Relaxed structures: AuCuSn2

Biaxial strain was applied to AuCuSn2 in the (0001) plane. Positive strain is tensile. Indices refer to the conventional cell of the ordered crystal (P-6m2). The atoms and the rest of the lattice relaxed, so that the only stress is the imposed one.

AuCuSn2 (P-6m2), -1.6% biaxial strain in the (0001) plane, relaxed in PBE (VASP):
{"group": "P-6m2", "cell": {"a": 4.241, "c": 10.852}, "sites": [["Au", "2g", 0, 0, 0.1358], ["Cu", "2g", 0, 0, 0.3846], ["Sn", "1c", "1/3", "2/3", 0], ["Sn", "1d", "1/3", "2/3", 0.5], ["Sn", "2i", "2/3", "1/3", 0.2708]]}

AuCuSn2 (P-6m2), -0.8% biaxial strain in the (0001) plane, relaxed in PBE (VASP):
{"group": "P-6m2", "cell": {"a": 4.275, "c": 10.779}, "sites": [["Au", "2g", 0, 0, 0.1356], ["Cu", "2g", 0, 0, 0.3843], ["Sn", "1c", "1/3", "2/3", 0], ["Sn", "1d", "1/3", "2/3", 0.5], ["Sn", "2i", "2/3", "1/3", 0.2705]]}

AuCuSn2 (P-6m2), +0.8% biaxial strain in the (0001) plane, relaxed in PBE (VASP):
{"group": "P-6m2", "cell": {"a": 4.344, "c": 10.651}, "sites": [["Au", "2g", 0, 0, 0.1354], ["Cu", "2g", 0, 0, 0.3841], ["Sn", "1c", "1/3", "2/3", 0], ["Sn", "1d", "1/3", "2/3", 0.5], ["Sn", "2i", "2/3", "1/3", 0.2696]]}

AuCuSn2 (P-6m2), +1.6% biaxial strain in the (0001) plane, relaxed in PBE (VASP):
{"group": "P-6m2", "cell": {"a": 4.379, "c": 10.597}, "sites": [["Au", "2g", 0, 0, 0.1353], ["Cu", "2g", 0, 0, 0.3841], ["Sn", "1c", "1/3", "2/3", 0], ["Sn", "1d", "1/3", "2/3", 0.5], ["Sn", "2i", "2/3", "1/3", 0.2692]]}

AuCuSn2 (P-6m2), +1.6% biaxial strain in the (0001) plane, other dimensions held, relaxed in PBE (VASP):
{"group": "P-6m2", "cell": {"a": 4.379, "c": 10.712}, "sites": [["Au", "2g", 0, 0, 0.1354], ["Cu", "2g", 0, 0, 0.3841], ["Sn", "1c", "1/3", "2/3", 0], ["Sn", "1d", "1/3", "2/3", 0.5], ["Sn", "2i", "2/3", "1/3", 0.2691]]}
